Relaxed structures: PtPdAgB

One point defect at a time was put into PtPdAgB: B vacancy; Pd-on-Ag antisite; Pt vacancy. The perfect cell has 28 atoms. Its lattice was held, and the atoms relaxed.

PtPdAgB (R3m), relaxed in r2SCAN+D3(BJ):
{"group": "R3m", "cell": {"a": 3.106, "c": 20.179}, "sites": [["Ag", "3a", 0, 0, 0.7755], ["B", "3a", 0, 0, 0.6062], ["Pd", "3a", 0, 0, 0.0005], ["Pt", "3a", 0, 0, 0.2201]]}

A neutral B vacancy in PtPdAgB (R3m), 28-atom cell, relaxed in r2SCAN:
{"group": "R3", "cell": {"a": 8.292, "c": 20.223}, "sites": [["Ag", "3a", 0, 0, 0.0827], ["Ag", "9b", 0.0374, 0.804, 0.7468], ["Ag", "9b", 0.1421, 0.4243, 0.0821], ["B", "9b", 0.0583, 0.8072, 0.9197], ["B", "9b", 0.1392, 0.4184, 0.2511], ["Pd", "3a", 0, 0, 0.8585], ["Pd", "9b", 0.0464, 0.807, 0.5248], ["Pd", "9b", 0.1423, 0.4245, 0.8562], ["Pt", "3a", 0, 0, 0.6326], ["Pt", "9b", 0.0482, 0.8258, 0.3031], ["Pt", "9b", 0.1506, 0.4282, 0.6362]]}

A neutral B vacancy in PtPdAgB (R3m), 28-atom cell, relaxed in PBEsol:
{"group": "R3", "cell": {"a": 8.157, "c": 20.281}, "sites": [["Ag", "3a", 0, 0, 0.6527], ["Ag", "9b", 0.0386, 0.8064, 0.3188], ["Ag", "9b", 0.1406, 0.4208, 0.6541], ["B", "9b", 0.0602, 0.8075, 0.4903], ["B", "9b", 0.1392, 0.4166, 0.8204], ["Pd", "3a", 0, 0, 0.4309], ["Pd", "9b", 0.0499, 0.8093, 0.0952], ["Pd", "9b", 0.1484, 0.4309, 0.4275], ["Pt", "3a", 0, 0, 0.2045], ["Pt", "9b", 0.0495, 0.8265, 0.8764], ["Pt", "9b", 0.1512, 0.425, 0.2086]]}

A neutral Pd-on-Ag antisite in PtPdAgB (R3m), 28-atom cell, relaxed in r2SCAN:
{"group": "R3", "cell": {"a": 8.292, "c": 20.223}, "sites": [["Ag", "9b", 0.0513, 0.8053, 0.8911], ["Ag", "9b", 0.1423, 0.4252, 0.2241], ["B", "3a", 0, 0, 0.3924], ["B", "9b", 0.0479, 0.8095, 0.0597], ["B", "9b", 0.1421, 0.4288, 0.3959], ["Pd", "3a", 0, 0, 0.2245], ["Pd", "3a", 0, 0, 0.9983], ["Pd", "9b", 0.0476, 0.8114, 0.6671], ["Pd", "9b", 0.1403, 0.4277, 0.9999], ["Pt", "3a", 0, 0, 0.7809], ["Pt", "9b", 0.0462, 0.8099, 0.4456], ["Pt", "9b", 0.1457, 0.4321, 0.7791]]}

A neutral Pd-on-Ag antisite in PtPdAgB (R3m), 28-atom cell, relaxed in PBEsol:
{"group": "R3", "cell": {"a": 8.157, "c": 20.281}, "sites": [["Ag", "9b", 0.0511, 0.807, 0.8913], ["Ag", "9b", 0.1424, 0.4255, 0.2244], ["B", "3a", 0, 0, 0.3919], ["B", "9b", 0.0482, 0.8094, 0.0589], ["B", "9b", 0.1419, 0.4287, 0.3945], ["Pd", "3a", 0, 0, 0.225], ["Pd", "3a", 0, 0, 0.9982], ["Pd", "9b", 0.0474, 0.8106, 0.6665], ["Pd", "9b", 0.1408, 0.428, 0.9994], ["Pt", "3a", 0, 0, 0.7816], ["Pt", "9b", 0.0469, 0.8101, 0.4471], ["Pt", "9b", 0.146, 0.4321, 0.7805]]}

A neutral Pt vacancy in PtPdAgB (R3m), 28-atom cell, relaxed in r2SCAN:
{"group": "R3", "cell": {"a": 8.292, "c": 20.223}, "sites": [["Ag", "3a", 0, 0, 0.5066], ["Ag", "9b", 0.0394, 0.812, 0.1758], ["Ag", "9b", 0.1418, 0.4269, 0.5107], ["B", "3a", 0, 0, 0.6813], ["B", "9b", 0.0487, 0.8104, 0.3495], ["B", "9b", 0.1377, 0.4209, 0.6752], ["Pd", "3a", 0, 0, 0.2886], ["Pd", "9b", 0.0458, 0.8191, 0.9558], ["Pd", "9b", 0.1554, 0.429, 0.2838], ["Pt", "9b", 0.0554, 0.8106, 0.7314], ["Pt", "9b", 0.1374, 0.4178, 0.0649]]}

A neutral Pt vacancy in PtPdAgB (R3m), 28-atom cell, relaxed in PBEsol:
{"group": "R3", "cell": {"a": 8.157, "c": 20.281}, "sites": [["Ag", "3a", 0, 0, 0.3644], ["Ag", "9b", 0.042, 0.8112, 0.0334], ["Ag", "9b", 0.1427, 0.4276, 0.3677], ["B", "3a", 0, 0, 0.5375], ["B", "9b", 0.0498, 0.8118, 0.2043], ["B", "9b", 0.142, 0.4257, 0.5337], ["Pd", "3a", 0, 0, 0.1439], ["Pd", "9b", 0.0469, 0.8171, 0.812], ["Pd", "9b", 0.1513, 0.4297, 0.141], ["Pt", "9b", 0.0534, 0.8085, 0.5898], ["Pt", "9b", 0.1385, 0.4182, 0.923]]}

A neutral Pt vacancy in PtPdAgB (R3m), 28-atom cell, relaxed in r2SCAN+D3(BJ):
{"group": "R3", "cell": {"a": 8.218, "c": 20.179}, "sites": [["Ag", "3a", 0, 0, 0.636], ["Ag", "9b", 0.049, 0.2396, 0.2988], ["Ag", "9b", 0.1461, 0.706, 0.6338], ["B", "3a", 0, 0, 0.4622], ["B", "9b", 0.0497, 0.2432, 0.1337], ["B", "9b", 0.1449, 0.7165, 0.4605], ["Pd", "3a", 0, 0, 0.855], ["Pd", "9b", 0.0582, 0.2378, 0.5261], ["Pd", "9b", 0.1514, 0.713, 0.8544], ["Pt", "9b", 0.0543, 0.2497, 0.7439], ["Pt", "9b", 0.1434, 0.7215, 0.0775]]}
